Relaxed structures: In3AsSb2

One point defect at a time was put into In3AsSb2: As vacancy; In vacancy (next to 1 As and 3 Sb); Sb vacancy (site 2 of 2). The perfect cell has 24 atoms. Its lattice was held, and the atoms relaxed.

A neutral As vacancy in In3AsSb2 (P3m1), 24-atom cell, relaxed in PBEsol (VASP):
{"group": "P3m1", "cell": {"a": 9.024, "c": 11.057}, "sites": [["As", "3d", 0.3391, 0.1695, 0.424], ["In", "1a", 0, 0, 0.0075], ["In", "1b", "1/3", "2/3", 0.5609], ["In", "1c", "2/3", "1/3", 0.3384], ["In", "3d", 0.0098, 0.5049, 0.9937], ["In", "3d", 0.1653, 0.3307, 0.3631], ["In", "3d", 0.3439, 0.172, 0.6659], ["Sb", "1a", 0, 0, 0.7493], ["Sb", "1c", "2/3", "1/3", 0.0761], ["Sb", "3d", 0.0334, 0.5167, 0.7355], ["Sb", "3d", 0.1686, 0.3371, 0.1018]]}

A neutral In vacancy (next to 1 As and 3 Sb) in In3AsSb2 (P3m1), 24-atom cell, relaxed in PBEsol (VASP):
{"group": "P3m1", "cell": {"a": 9.024, "c": 11.057}, "sites": [["As", "1a", 0, 0, 0.4537], ["As", "3d", 0.5002, 0.0004, 0.4179], ["In", "1b", "1/3", "2/3", 0.3431], ["In", "1c", "2/3", "1/3", 0.0039], ["In", "3d", 0.0133, 0.5066, 0.6605], ["In", "3d", 0.1649, 0.3299, 0.9837], ["In", "3d", 0.3201, 0.16, 0.3556], ["Sb", "1b", "1/3", "2/3", 0.0797], ["Sb", "1c", "2/3", "1/3", 0.7465], ["Sb", "3d", 0.1386, 0.2771, 0.7282], ["Sb", "3d", 0.3266, 0.1633, 0.0938]]}

A neutral Sb vacancy (site 2 of 2) in In3AsSb2 (P3m1), 24-atom cell, relaxed in PBEsol (VASP):
{"group": "P3m1", "cell": {"a": 9.024, "c": 11.057}, "sites": [["As", "1c", "2/3", "1/3", 0.4219], ["As", "3d", 0.1698, 0.3397, 0.4091], ["In", "1a", 0, 0, 0.3781], ["In", "1b", "1/3", "2/3", 0.0102], ["In", "1c", "2/3", "1/3", 0.6652], ["In", "3d", 0.1671, 0.3343, 0.6509], ["In", "3d", 0.2765, 0.1383, 0.0075], ["In", "3d", 0.5045, 0.0089, 0.3342], ["Sb", "1b", "1/3", "2/3", 0.7479], ["Sb", "3d", 0.3275, 0.1638, 0.7489], ["Sb", "3d", 0.5065, 0.013, 0.0783]]}
